Relaxed structures: YPd2Au8

Films of YPd2Au8 with (100) faces were cut to different thicknesses. Each has the bulk's composition, and bare surfaces. Indices refer to the conventional cell of the ordered crystal (C2/m). The in-plane lattice was held at the bulk's, and all atoms relaxed.

YPd2Au8 (C2/m), relaxed in PBEsol:
{"group": "C2/m", "cell": {"a": 14.878, "b": 4.066, "c": 6.48, "beta": 104.78}, "sites": [["Au", "4i", 0.0497, 0.5, 0.7205], ["Au", "4i", 0.0962, 0, 0.456], ["Au", "4i", 0.1412, 0.5, 0.1927], ["Au", "4i", 0.1846, 0, 0.9133], ["Pd", "4i", 0.2258, 0.5, 0.6327], ["Y", "2a", 0, 0, 0]]}

The (100) surface of YPd2Au8 (C2/m), 7.2 Å film, relaxed in r2SCAN:
11
Lattice="4.1081 0 0 0 6.5442 0 0 0 19.4964" pbc="T T F"
Pd 0 5.346 6.778
Au 2.054 0.643 7.085
Au 0 2.526 7.567
Au 2.054 4.388 8.232
Au 0 6.456 9.192
Y 2.054 1.916 9.748
Au 0 3.92 10.305
Au 2.054 5.987 11.264
Au 0 1.305 11.93
Au 2.054 3.188 12.411
Pd 0 5.03 12.718

The (100) surface of YPd2Au8 (C2/m), 7.2 Å film, relaxed in PBEsol:
11
Lattice="4.066 0 0 0 6.4803 0 0 0 19.4964" pbc="T T F"
Pd 0 5.237 6.785
Au 2.033 0.603 7.13
Au 0 2.5 7.603
Au 2.033 4.366 8.301
Au 0 6.391 9.166
Y 2.033 1.897 9.748
Au 0 3.883 10.33
Au 2.033 5.908 11.195
Au 0 1.294 11.893
Au 2.033 3.19 12.366
Pd 0 5.037 12.711

The (100) surface of YPd2Au8 (C2/m), 14.4 Å film, relaxed in r2SCAN:
22
Lattice="4.1081 0 0 0 6.5442 0 0 0 26.6893" pbc="T T F"
Pd 0 5.289 6.755
Au 2.054 0.598 7
Au 0 2.517 7.459
Au 2.054 4.381 8.273
Au 0 6.386 9.159
Y 2.054 1.871 9.624
Au 0 3.873 10.447
Au 2.054 5.813 11.169
Au 0 1.194 11.744
Au 2.054 3.172 12.385
Pd 0 5.167 13.004
Pd 2.054 0.58 13.685
Au 0 2.575 14.304
Au 2.054 4.553 14.945
Au 0 6.478 15.52
Au 2.054 1.874 16.242
Y 0 3.875 17.066
Au 2.054 5.905 17.53
Au 0 1.366 18.416
Au 2.054 3.23 19.23
Au 0 5.149 19.689
Pd 2.054 0.457 19.935

The (100) surface of YPd2Au8 (C2/m), 14.4 Å film, relaxed in PBEsol:
22
Lattice="4.066 0 0 0 6.4803 0 0 0 26.6893" pbc="T T F"
Pd 0 5.188 6.799
Au 2.033 0.562 7.098
Au 0 2.483 7.553
Au 2.033 4.355 8.364
Au 0 6.348 9.167
Y 2.033 1.865 9.679
Au 0 3.856 10.473
Au 2.033 5.766 11.17
Au 0 1.19 11.762
Au 2.033 3.149 12.396
Pd 0 5.126 13.007
Pd 2.033 0.564 13.682
Au 0 2.541 14.293
Au 2.033 4.501 14.927
Au 0 6.404 15.52
Au 2.033 1.834 16.217
Y 0 3.826 17.01
Au 2.033 5.823 17.522
Au 0 1.335 18.326
Au 2.033 3.208 19.137
Au 0 5.129 19.592
Pd 2.033 0.503 19.89

The (100) surface of YPd2Au8 (C2/m), 21.6 Å film, relaxed in r2SCAN:
33
Lattice="4.1081 0 0 0 6.5442 0 0 0 33.8822" pbc="T T F"
Pd 0 5.304 6.707
Au 2.054 0.615 6.954
Au 0 2.533 7.415
Au 2.054 4.399 8.226
Au 0 6.402 9.112
Y 2.054 1.889 9.575
Au 0 3.892 10.413
Au 2.054 5.827 11.133
Au 0 1.197 11.698
Au 2.054 3.167 12.332
Pd 0 5.182 12.975
Pd 2.054 0.581 13.674
Au 0 2.55 14.247
Au 2.054 4.547 14.875
Au 0 6.446 15.536
Au 2.054 1.814 16.233
Y 0 3.831 16.941
Au 2.054 5.848 17.65
Au 0 1.216 18.346
Au 2.054 3.115 19.007
Au 0 5.112 19.635
Pd 2.054 0.537 20.208
Pd 0 2.48 20.907
Au 2.054 4.496 21.55
Au 0 6.466 22.185
Au 2.054 1.835 22.749
Au 0 3.77 23.469
Y 2.054 5.774 24.307
Au 0 1.26 24.771
Au 2.054 3.263 25.656
Au 0 5.129 26.467
Au 2.054 0.503 26.928
Pd 0 2.358 27.175

The (100) surface of YPd2Au8 (C2/m), 21.6 Å film, relaxed in PBEsol:
33
Lattice="4.066 0 0 0 6.4803 0 0 0 33.8822" pbc="T T F"
Pd 0 5.204 6.804
Au 2.033 0.581 7.096
Au 0 2.501 7.555
Au 2.033 4.376 8.368
Au 0 6.367 9.168
Y 2.033 1.883 9.676
Au 0 3.875 10.483
Au 2.033 5.779 11.176
Au 0 1.194 11.76
Au 2.033 3.148 12.39
Pd 0 5.139 13.019
Pd 2.033 0.567 13.704
Au 0 2.525 14.279
Au 2.033 4.502 14.907
Au 0 6.387 15.563
Au 2.033 1.799 16.238
Y 0 3.794 16.941
Au 2.033 5.789 17.644
Au 0 1.2 18.319
Au 2.033 3.086 18.976
Au 0 5.062 19.603
Pd 2.033 0.54 20.178
Pd 0 2.448 20.863
Au 2.033 4.439 21.492
Au 0 6.393 22.122
Au 2.033 1.808 22.706
Au 0 3.712 23.399
Y 2.033 5.704 24.206
Au 0 1.22 24.714
Au 2.033 3.212 25.514
Au 0 5.086 26.327
Au 2.033 0.527 26.786
Pd 0 2.384 27.078
